Relaxed structures: Au

A uniaxial stress strained pure Au along [111]. Positive strain is tensile. The atoms and the rest of the lattice relaxed, so that the only stress is the imposed one.

Au (Fm-3m), relaxed in r2SCAN+D4 (VASP):
{"group": "Fm-3m", "cell": {"a": 4.111}, "sites": [["Au", "4a", 0, 0, 0]]}

Au (Fm-3m), -0.75% uniaxial strain along [111], relaxed in PBEsol (our DFT code):
{"group": "R-3m", "cell": {"a": 2.896, "c": 7.017}, "sites": [["Au", "3a", 0, 0, 0]]}

Au (Fm-3m), -0.75% uniaxial strain along [111], relaxed in optB86b-vdW (VASP) (doubtful: the k-mesh, or the interpolation on it, may be too coarse):
{"group": "R-3m", "cell": {"a": 2.924, "c": 7.083}, "sites": [["Au", "3a", 0, 0, 0]]}

Au (Fm-3m), -0.75% uniaxial strain along [111], relaxed in MS0 (VASP):
{"group": "R-3m", "cell": {"a": 2.883, "c": 6.985}, "sites": [["Au", "3a", 0, 0, 0]]}

Au (Fm-3m), -0.75% uniaxial strain along [111], relaxed in r2SCAN+D4 (VASP) (doubtful: the k-mesh, or the interpolation on it, may be too coarse):
{"group": "R-3m", "cell": {"a": 2.918, "c": 7.066}, "sites": [["Au", "3a", 0, 0, 0]]}

Au (Fm-3m), -0.75% uniaxial strain along [111], relaxed in HSE06 (our DFT code):
{"group": "R-3m", "cell": {"a": 2.926, "c": 7.093}, "sites": [["Au", "3a", 0, 0, 0]]}

Au (Fm-3m), -0.75% uniaxial strain along [111], relaxed in WC (SIESTA) (doubtful: the k-mesh, or the interpolation on it, may be too coarse):
{"group": "R-3m", "cell": {"a": 2.915, "c": 7.06}, "sites": [["Au", "3a", 0, 0, 0]]}

Au (Fm-3m), +0.75% uniaxial strain along [111], relaxed in PBEsol (our DFT code):
{"group": "R-3m", "cell": {"a": 2.877, "c": 7.123}, "sites": [["Au", "3a", 0, 0, 0]]}

Au (Fm-3m), +0.75% uniaxial strain along [111], relaxed in optB86b-vdW (VASP) (doubtful: the k-mesh, or the interpolation on it, may be too coarse):
{"group": "R-3m", "cell": {"a": 2.903, "c": 7.19}, "sites": [["Au", "3a", 0, 0, 0]]}

Au (Fm-3m), +0.75% uniaxial strain along [111], relaxed in MS0 (VASP):
{"group": "R-3m", "cell": {"a": 2.865, "c": 7.091}, "sites": [["Au", "3a", 0, 0, 0]]}

Au (Fm-3m), +0.75% uniaxial strain along [111], relaxed in r2SCAN+D4 (VASP) (doubtful: the k-mesh, or the interpolation on it, may be too coarse):
{"group": "R-3m", "cell": {"a": 2.896, "c": 7.173}, "sites": [["Au", "3a", 0, 0, 0]]}

Au (Fm-3m), +0.75% uniaxial strain along [111], relaxed in HSE06 (our DFT code):
{"group": "R-3m", "cell": {"a": 2.91, "c": 7.2}, "sites": [["Au", "3a", 0, 0, 0]]}

Au (Fm-3m), +0.75% uniaxial strain along [111], relaxed in WC (SIESTA) (doubtful: the k-mesh, or the interpolation on it, may be too coarse):
{"group": "R-3m", "cell": {"a": 2.895, "c": 7.166}, "sites": [["Au", "3a", 0, 0, 0]]}

Au (Fm-3m), +1.5% uniaxial strain along [111], relaxed in PBEsol (our DFT code):
{"group": "R-3m", "cell": {"a": 2.869, "c": 7.176}, "sites": [["Au", "3a", 0, 0, 0]]}

Au (Fm-3m), +1.5% uniaxial strain along [111], relaxed in optB86b-vdW (VASP) (doubtful: the k-mesh, or the interpolation on it, may be too coarse):
{"group": "R-3m", "cell": {"a": 2.894, "c": 7.243}, "sites": [["Au", "3a", 0, 0, 0]]}

Au (Fm-3m), +1.5% uniaxial strain along [111], relaxed in MS0 (VASP):
{"group": "R-3m", "cell": {"a": 2.857, "c": 7.144}, "sites": [["Au", "3a", 0, 0, 0]]}

Au (Fm-3m), +1.5% uniaxial strain along [111], relaxed in r2SCAN+D4 (VASP) (doubtful: the k-mesh, or the interpolation on it, may be too coarse):
{"group": "R-3m", "cell": {"a": 2.887, "c": 7.227}, "sites": [["Au", "3a", 0, 0, 0]]}

Au (Fm-3m), +1.5% uniaxial strain along [111], relaxed in HSE06 (our DFT code):
{"group": "R-3m", "cell": {"a": 2.902, "c": 7.254}, "sites": [["Au", "3a", 0, 0, 0]]}

Au (Fm-3m), +1.5% uniaxial strain along [111], relaxed in WC (SIESTA) (doubtful: the k-mesh, or the interpolation on it, may be too coarse):
{"group": "R-3m", "cell": {"a": 2.888, "c": 7.22}, "sites": [["Au", "3a", 0, 0, 0]]}

Au (Fm-3m), +1.5% uniaxial strain along [111], other dimensions held, relaxed in r2SCAN (our DFT code):
{"group": "R-3m", "cell": {"a": 2.916, "c": 7.249}, "sites": [["Au", "3a", 0, 0, 0]]}

Au (Fm-3m), +1.5% uniaxial strain along [111], other dimensions held, relaxed in PBEsol (our DFT code):
{"group": "R-3m", "cell": {"a": 2.886, "c": 7.176}, "sites": [["Au", "3a", 0, 0, 0]]}

Au (Fm-3m), +1.5% uniaxial strain along [111], other dimensions held, relaxed in optB86b-vdW (VASP):
{"group": "R-3m", "cell": {"a": 2.913, "c": 7.243}, "sites": [["Au", "3a", 0, 0, 0]]}

Au (Fm-3m), +1.5% uniaxial strain along [111], other dimensions held, relaxed in MS0 (VASP):
{"group": "R-3m", "cell": {"a": 2.873, "c": 7.144}, "sites": [["Au", "3a", 0, 0, 0]]}

Au (Fm-3m), +1.5% uniaxial strain along [111], other dimensions held, relaxed in r2SCAN+D4 (VASP):
{"group": "R-3m", "cell": {"a": 2.907, "c": 7.227}, "sites": [["Au", "3a", 0, 0, 0]]}

Au (Fm-3m), +1.5% uniaxial strain along [111], other dimensions held, relaxed in HSE06 (our DFT code):
{"group": "R-3m", "cell": {"a": 2.918, "c": 7.254}, "sites": [["Au", "3a", 0, 0, 0]]}

Au (Fm-3m), +1.5% uniaxial strain along [111], other dimensions held, relaxed in WC (SIESTA):
{"group": "R-3m", "cell": {"a": 2.904, "c": 7.22}, "sites": [["Au", "3a", 0, 0, 0]]}
